Relaxed structures: RuCo4Ag3

In RuCo4Ag3, a fraction x of the Co atoms was replaced by Ni. Every composition used one cell of 16 atoms with 8 of these sites, and the atoms and the lattice relaxed.

RuCo4Ag3 (P1), spin-polarized, relaxed in PBEsol:
16
Lattice="-4.6909 -1.3098 -0.3935 0.0003 -5.2402 0.0001 1.1521 1.3098 8.7053" pbc="T T T"
Ag -1.645 -3.93 0.115
Ag -1.646 -1.31 0.115
Ag -4.249 -3.93 1.224
Ag -4.249 -1.31 1.223
Ru -2.199 -5.24 2.648
Ru -2.199 -2.62 2.648
Ag -0.141 -3.93 4.073
Ag -0.142 -1.31 4.073
Co -2.692 -3.93 4.719
Co -2.692 -1.31 4.719
Co -1.317 -2.62 6.184
Co -1.317 0 6.184
Co 0.69 -3.93 6.65
Co 0.689 -1.31 6.65
Co -2.599 -3.93 7.634
Co -2.599 -1.31 7.634

RuCo4Ag3 (P1), spin-polarized, relaxed in r2SCAN (doubtful):
16
Lattice="-4.704 -1.399 -0.3705 0.0025 -5.6051 0.0007 1.129 1.3995 8.5078" pbc="T T T"
Ag -1.615 -4.204 0.177
Ag -1.616 -1.402 0.176
Ag -4.242 -4.202 1.162
Ag -4.244 -1.399 1.162
Ru -2.235 -5.604 2.67
Ru -2.237 -2.802 2.67
Ag -0.179 -4.203 3.929
Ag -0.18 -1.401 3.929
Co -2.825 -4.203 4.667
Co -2.826 -1.4 4.667
Co -1.3 -2.802 5.955
Co -1.301 0 5.955
Co 0.611 -4.205 6.599
Co 0.61 -1.403 6.599
Co -2.5 -4.204 7.394
Co -2.501 -1.401 7.393

RuCo3NiAg3 (P1), spin-polarized, relaxed in r2SCAN (doubtful):
16
Lattice="-4.7202 -1.373 -0.3749 0.0009 -5.4957 0.0009 1.1344 1.3722 8.5902" pbc="T T T"
Ag -1.642 -4.118 0.174
Ag -1.643 -1.377 0.154
Ag -4.262 -4.124 1.175
Ag -4.273 -1.371 1.163
Ru -2.241 -5.525 2.676
Ru -2.235 -2.721 2.666
Ag -0.179 -4.12 3.978
Ag -0.152 -1.376 3.976
Ni -2.821 -4.12 4.719
Co -2.81 -1.375 4.732
Co -1.272 -2.747 6.039
Co -1.272 -0.007 6.032
Co 0.592 -1.379 6.647
Co 0.599 -4.114 6.658
Co -2.514 -4.119 7.441
Ni -2.555 -1.379 7.498

Ru2Co3Ni5Ag6 (P1), spin-polarized, relaxed in r2SCAN (doubtful):
16
Lattice="-4.7047 -1.3509 -0.4042 -0.0052 -5.3852 0 1.1741 1.3474 8.7343" pbc="T T T"
Ag -1.625 -4.043 0.126
Ag -1.633 -1.343 0.13
Ag -4.251 -4.044 1.188
Ag -4.252 -1.347 1.191
Ru -2.211 -5.385 2.666
Ru -2.198 -2.699 2.656
Ag -0.14 -4.039 4.085
Ag -0.138 -1.349 4.06
Ni -2.758 -1.359 4.734
Ni -2.745 -4.038 4.762
Co -1.273 -2.667 6.148
Co -1.295 -0.027 6.144
Ni 0.638 -4.05 6.748
Co 0.622 -1.33 6.74
Ni -2.51 -4.032 7.616
Ni -2.518 -1.356 7.647

RuCoNi3Ag3 (P1), spin-polarized, relaxed in PBEsol:
16
Lattice="-4.6416 -1.3108 -0.4043 0.0016 -5.2492 0.0002 1.1563 1.3116 8.7453" pbc="T T T"
Ag -1.589 -3.937 0.105
Ag -1.59 -1.312 0.105
Ag -4.188 -3.936 1.231
Ag -4.188 -1.312 1.23
Ru -2.155 -5.248 2.634
Ru -2.156 -2.624 2.633
Ag -0.142 -3.937 4.099
Ag -0.142 -1.312 4.099
Ni -2.696 -3.936 4.689
Ni -2.697 -1.311 4.689
Co -1.326 -2.625 6.172
Co -1.327 0 6.172
Ni 0.65 -3.937 6.725
Ni 0.649 -1.313 6.725
Ni -2.487 -3.937 7.712
Ni -2.487 -1.312 7.712

RuCoNi3Ag3 (P1), spin-polarized, relaxed in r2SCAN (doubtful):
16
Lattice="-4.6908 -1.3396 -0.4115 -0.001 -5.3548 -0.0006 1.1793 1.3399 8.7788" pbc="T T T"
Ag -1.611 -4.016 0.11
Ag -1.611 -1.339 0.11
Ag -4.235 -4.016 1.205
Ag -4.234 -1.339 1.205
Ru -2.183 -5.355 2.661
Ru -2.183 -2.678 2.661
Ag -0.126 -4.016 4.109
Ag -0.125 -1.339 4.109
Ni -2.715 -4.016 4.745
Ni -2.714 -1.338 4.746
Co -1.32 -2.677 6.182
Co -1.319 0 6.182
Ni 0.639 -4.015 6.759
Ni 0.639 -1.338 6.759
Ni -2.501 -4.016 7.695
Ni -2.501 -1.338 7.696

RuNi4Ag3 (P1), spin-polarized, relaxed in PBEsol:
16
Lattice="-4.6689 -1.3174 -0.3957 0.001 -5.273 -0.0006 1.1562 1.3191 8.6336" pbc="T T T"
Ag -1.616 -3.954 0.097
Ag -1.617 -1.318 0.097
Ag -4.229 -3.954 1.208
Ag -4.229 -1.318 1.208
Ru -2.188 -5.272 2.612
Ru -2.188 -2.635 2.612
Ag -0.153 -3.954 4.051
Ag -0.154 -1.318 4.051
Ni -2.731 -3.953 4.648
Ni -2.731 -1.317 4.648
Ni -1.289 -2.636 6.079
Ni -1.29 0.001 6.08
Ni 0.673 -3.954 6.658
Ni 0.673 -1.317 6.659
Ni -2.512 -3.954 7.595
Ni -2.513 -1.317 7.595

RuNi4Ag3 (P1), spin-polarized, relaxed in r2SCAN (doubtful):
16
Lattice="-4.6982 -1.34 -0.4118 0.0004 -5.3611 -0.0008 1.1851 1.3415 8.7303" pbc="T T T"
Ag -1.624 -4.02 0.095
Ag -1.624 -1.34 0.095
Ag -4.251 -4.02 1.197
Ag -4.251 -1.34 1.198
Ru -2.191 -5.361 2.646
Ru -2.191 -2.68 2.646
Ag -0.14 -4.02 4.101
Ag -0.14 -1.34 4.101
Ni -2.74 -4.02 4.694
Ni -2.741 -1.339 4.695
Ni -1.296 -2.68 6.142
Ni -1.297 0.001 6.142
Ni 0.7 -4.02 6.742
Ni 0.7 -1.339 6.742
Ni -2.507 -4.02 7.653
Ni -2.507 -1.339 7.653
